Relaxed structures: Ga4SnO8

The amount of Cl in Ga4SnO8 was varied, by putting it in place of one O atom (next to 1 Ga and 2 Sn) in cells of 26 and 13 atoms. In each cell the atoms and the lattice relaxed.

Cl substituting for O (next to 1 Ga and 2 Sn) in Ga4SnO8 (C2/m), 6.25% Cl, relaxed in PBEsol (VASP):
26
Lattice="0.0009 -6.268 0.0053 6.1045 -1.5679 -0.0542 0.627 1.5601 8.1799" pbc="T T T"
Sn 5.97 -4.743 -0.002
Sn 5.952 -1.535 -0.012
O 4.733 -6.266 0.641
O 4.782 -3.146 0.655
O 0.767 -3.147 1.902
O 0.764 0.009 1.897
Ga 4.012 -6.27 2.37
Ga 4.027 -3.138 2.391
O 3.058 -4.703 2.587
O 3.049 -1.571 2.576
Ga 1.138 -4.698 3.004
Ga 1.13 -1.573 2.987
O 5.324 -6.28 3.73
O 5.376 -3.128 3.714
O 1.345 -3.15 4.414
O 1.373 0.011 4.389
Ga 5.594 -4.685 5.107
Ga 5.57 -1.585 5.095
O 3.674 -4.636 5.488
O 3.647 -1.64 5.461
Ga 2.843 0 5.5
Ga 2.609 -3.14 5.822
O 5.89 -6.3 6.234
O 5.966 -3.101 6.235
O 1.779 -3.15 7.511
Cl 2.623 -0.014 7.772

Cl substituting for O (next to 1 Ga and 2 Sn) in Ga4SnO8 (C2/m), 12.5% Cl, relaxed in PBEsol (VASP):
13
Lattice="0 -3.1153 0 -6.2248 1.5576 0.2896 -0.3301 1.5576 -8.3728" pbc="T T T"
Sn -0.784 1.558 -8.214
O -1.971 0 -7.479
O -5.924 0 -6.13
Ga -2.658 0 -5.73
O -3.632 1.558 -5.503
Ga -5.562 1.558 -5.041
O -1.213 0 -4.504
O -5.314 0 -3.619
Ga -0.969 -1.558 -3.11
O -2.904 -1.558 -2.78
Ga -3.836 0 -2.483
O -0.68 0 -1.96
Cl -4.212 0 -0.319
